Relaxed structures: Pd12Sn3Bi

One point defect at a time was put into Pd12Sn3Bi: Sn-on-Pd antisite (site 4 of 5); Bi-on-Sn antisite (site 1 of 2). The perfect cell has 32 atoms. Its lattice was held, and the atoms relaxed.

Pd12Sn3Bi (P4/mmm), relaxed in r2SCAN+D3(BJ)-ATM:
{"group": "P4/mmm", "cell": {"a": 4.014, "c": 16.038}, "sites": [["Bi", "1d", 0.5, 0.5, 0.5], ["Pd", "1a", 0, 0, 0], ["Pd", "1b", 0, 0, 0.5], ["Pd", "2g", 0, 0, 0.2477], ["Pd", "4i", 0, 0.5, 0.1237], ["Pd", "4i", 0, 0.5, 0.3696], ["Sn", "1c", 0.5, 0.5, 0], ["Sn", "2h", 0.5, 0.5, 0.2454]]}

A neutral Sn-on-Pd antisite (site 4 of 5) in Pd12Sn3Bi (P4/mmm), 32-atom cell, relaxed in r2SCAN:
32
Lattice="-4.0276 4.0276 0 -4.0276 -4.0276 0 0 -4.0276 16.0927" pbc="T T T"
Pd -4.028 -3.914 0.002
Pd -4.028 -0.113 0.002
Sn -4.028 -2.014 1.98
Pd -6.041 0 1.986
Pd -2.014 0 1.986
Pd -4.028 2.014 1.989
Pd -4.028 -3.897 3.967
Pd -4.028 -0.131 3.967
Sn -6.23 -2.014 4.111
Sn -1.826 -2.014 4.111
Pd -4.028 -2.014 5.999
Pd -6.041 0 5.964
Pd -2.014 0 5.964
Pd -4.028 2.014 6.065
Pd -4.028 -4.028 8.073
Bi -6.009 -2.014 8.087
Bi -2.047 -2.014 8.087
Pd -4.028 0 8.073
Pd -4.028 -6.041 10.119
Pd -6.041 -4.028 10.155
Pd -2.014 -4.028 10.155
Pd -4.028 -2.014 10.185
Pd -4.028 -4.046 12.096
Sn -6.077 -2.014 12.09
Sn -1.978 -2.014 12.09
Pd -4.028 0.018 12.096
Pd -4.028 -2.014 13.984
Pd -4.028 -6.041 14.069
Pd -6.041 -4.028 14.074
Pd -2.014 -4.028 14.074
Sn -5.861 -2.014 15.94
Sn -2.194 -2.014 15.94

A neutral Sn-on-Pd antisite (site 4 of 5) in Pd12Sn3Bi (P4/mmm), 32-atom cell, relaxed in PBEsol:
32
Lattice="-3.9976 3.9976 0 -3.9976 -3.9976 0 0 -3.9976 15.9714" pbc="T T T"
Sn -3.998 -1.999 1.968
Pd -5.996 0 1.974
Pd -1.999 0 1.974
Pd -3.998 1.999 1.974
Pd -3.998 -3.881 3.948
Pd -3.998 -0.117 3.948
Sn -6.177 -1.999 4.079
Sn -1.818 -1.999 4.079
Pd -5.996 0 5.932
Pd -1.999 0 5.932
Pd -3.998 -1.999 5.95
Pd -3.998 1.999 6.03
Pd -3.998 -3.993 8.012
Bi -5.966 -1.999 8.025
Bi -2.029 -1.999 8.025
Pd -3.998 -0.004 8.012
Pd -3.998 -5.996 10.034
Pd -5.996 -3.998 10.069
Pd -1.999 -3.998 10.069
Pd -3.998 -1.999 10.1
Pd -3.998 -4.017 11.999
Sn -6.028 -1.999 11.998
Sn -1.967 -1.999 11.998
Pd -3.998 0.02 11.999
Pd -3.998 -1.999 13.876
Pd -3.998 -5.996 13.968
Pd -5.996 -3.998 13.964
Pd -1.999 -3.998 13.964
Sn -5.824 -1.999 15.823
Sn -2.171 -1.999 15.823
Pd -3.998 -7.892 15.969
Pd -3.998 -4.1 15.969

A neutral Sn-on-Pd antisite (site 4 of 5) in Pd12Sn3Bi (P4/mmm), 32-atom cell, relaxed in r2SCAN+D3(BJ)-ATM:
32
Lattice="-4.0141 4.0141 0 -4.0141 -4.0141 0 0 -4.0141 16.0378" pbc="T T T"
Pd -4.014 -3.901 0.002
Pd -4.014 -0.113 0.002
Sn -4.014 -2.007 1.975
Pd -6.021 0 1.98
Pd -2.007 0 1.98
Pd -4.014 2.007 1.982
Pd -4.014 -3.885 3.956
Pd -4.014 -0.129 3.956
Sn -6.205 -2.007 4.095
Sn -1.823 -2.007 4.095
Pd -6.021 0 5.947
Pd -2.007 0 5.947
Pd -4.014 -2.007 5.982
Pd -4.014 2.007 6.043
Pd -4.014 -4.015 8.045
Pd -4.014 0.001 8.045
Bi -5.99 -2.007 8.059
Bi -2.038 -2.007 8.059
Pd -4.014 -6.021 10.085
Pd -6.021 -4.014 10.117
Pd -2.007 -4.014 10.117
Pd -4.014 -2.007 10.144
Sn -6.054 -2.007 12.049
Sn -1.974 -2.007 12.049
Pd -4.014 -4.03 12.054
Pd -4.014 0.016 12.054
Pd -4.014 -2.007 13.941
Pd -4.014 -6.021 14.019
Pd -6.021 -4.014 14.025
Pd -2.007 -4.014 14.025
Sn -5.845 -2.007 15.889
Sn -2.183 -2.007 15.889

A neutral Bi-on-Sn antisite (site 1 of 2) in Pd12Sn3Bi (P4/mmm), 32-atom cell, relaxed in r2SCAN:
{"group": "I4/mmm", "cell": {"a": 5.696, "c": 32.185}, "sites": [["Bi", "2a", 0, 0, 0], ["Bi", "4e", 0, 0, 0.2503], ["Pd", "4c", 0, 0.5, 0], ["Pd", "4d", 0, 0.5, 0.25], ["Pd", "8g", 0, 0.5, 0.1243], ["Pd", "16m", 0.2467, 0.2467, 0.4369], ["Pd", "16m", 0.2495, 0.2495, 0.185], ["Sn", "2b", 0, 0, 0.5], ["Sn", "4e", 0, 0, 0.1232], ["Sn", "4e", 0, 0, 0.3754]]}

A neutral Bi-on-Sn antisite (site 1 of 2) in Pd12Sn3Bi (P4/mmm), 32-atom cell, relaxed in PBEsol:
{"group": "I4/mmm", "cell": {"a": 5.653, "c": 31.943}, "sites": [["Bi", "2a", 0, 0, 0], ["Bi", "4e", 0, 0, 0.2503], ["Pd", "4c", 0, 0.5, 0], ["Pd", "4d", 0, 0.5, 0.25], ["Pd", "8g", 0, 0.5, 0.1244], ["Pd", "16m", 0.247, 0.247, 0.4369], ["Pd", "16m", 0.2495, 0.2495, 0.1853], ["Sn", "2b", 0, 0, 0.5], ["Sn", "4e", 0, 0, 0.1233], ["Sn", "4e", 0, 0, 0.3754]]}

A neutral Bi-on-Sn antisite (site 1 of 2) in Pd12Sn3Bi (P4/mmm), 32-atom cell, relaxed in r2SCAN+D3(BJ)-ATM:
{"group": "I4/mmm", "cell": {"a": 5.677, "c": 32.076}, "sites": [["Bi", "2a", 0, 0, 0], ["Bi", "4e", 0, 0, 0.2503], ["Pd", "4c", 0, 0.5, 0], ["Pd", "4d", 0, 0.5, 0.25], ["Pd", "8g", 0, 0.5, 0.1244], ["Pd", "16m", 0.2468, 0.2468, 0.4369], ["Pd", "16m", 0.2495, 0.2495, 0.1851], ["Sn", "2b", 0, 0, 0.5], ["Sn", "4e", 0, 0, 0.1233], ["Sn", "4e", 0, 0, 0.3755]]}
